Crystal record: MnGe4Se5 (I4)

The starting structure is a calculated one from the Alexandria database (agm006131047).

Method
We optimised the atoms and lattice with plane-wave PBEsol in GPAW, keeping the symmetry. We then ran the hybrid HSE06 (VASP) and r2SCAN (VASP) on the result. For comparison we relaxed it with the machine-learned potential SevenNet-l3i5.

Computing times, on virtual CPUs of a shared Intel Xeon server
Method | k-points | One run
PBEsol (GPAW) | 5×5×5 | 3.1 min on 2 CPUs
r2SCAN (VASP) | 5×5×5 | not given
HSE06 (VASP) | 3×3×3 | not given
SevenNet-l3i5 | n/a | under 1 s on 1 CPU
PBEsol+DMFT (w2dynamics) | 8×8×8 | not given
One run is the wall time to compute the 10-atom cell from scratch, at fixed geometry with those k-points, plus any analysis of its bands, orbitals and charges, which differs between methods. DMFT's k-points and times are for primitive cells, which can have fewer atoms, and one run covers its bands and all the iterations of its loop.

The relaxed crystal lies within 0.1 Å of the higher symmetry I4/m. In a test of crystals so near a higher symmetry, about one in twenty had stopped over 1 meV per atom short of its minimum. The formation energy's elemental references include antiferromagnetic fcc Mn. The spins were started parallel, and another order may lie lower.

Structure
data_MnGe4Se5
_symmetry_space_group_name_H-M 'I4'
_symmetry_Int_Tables_number 79
_cell_length_a 8.714
_cell_length_b 8.714
_cell_length_c 5.515
_cell_angle_alpha 90
_cell_angle_beta 90
_cell_angle_gamma 90
loop_
_atom_site_label
_atom_site_fract_x
_atom_site_fract_y
_atom_site_fract_z
Mn1 0 0 0.0084
Ge1 0.3991 0.2013 0.0033
Se1 0 0 0.5112
Se2 0.0955 0.2908 0.0131

Mn has 6 Se at 2.67 to 2.77 Å; Ge has 6 Se at 2.70 to 2.86 Å.

Properties
Property | Method and value
Band gap (eV) | PBEsol gives 0.12, HSE06 gives 0.57, r2SCAN gives 0.39
Formation energy (eV/atom) | PBEsol gives −0.243, SevenNet-l3i5 gives −0.223
Spin moment per atom (μB) | PBEsol gives 0.50, HSE06 gives 0.50, r2SCAN gives 0.50
Volume per atom (Å³) | PBEsol gives 20.94, SevenNet-l3i5 gives 22.80
Harmonic-mean hole mass (m_e) | r2SCAN gives 0.11

The PBEsol gap is so narrow that the bands may be crossed or inverted. Dynamical mean-field theory (PBEsol+DMFT in w2dynamics; U = 6 eV and J = 0.76 eV on Mn d; a static U of 3 eV on Se p) describes the paramagnet at 600 K. Such results depend on U and J, and a gap is typically 0.6 eV off. The paramagnet is an insulator, whose states are 11% Mn d just below the gap and 1% just above. It has a gap of about 0.7 eV and unscreened d moments of up to 4.8 μB.

Stability
At 0 K, SevenNet-l3i5 finds a vibration that is very soft or unstable.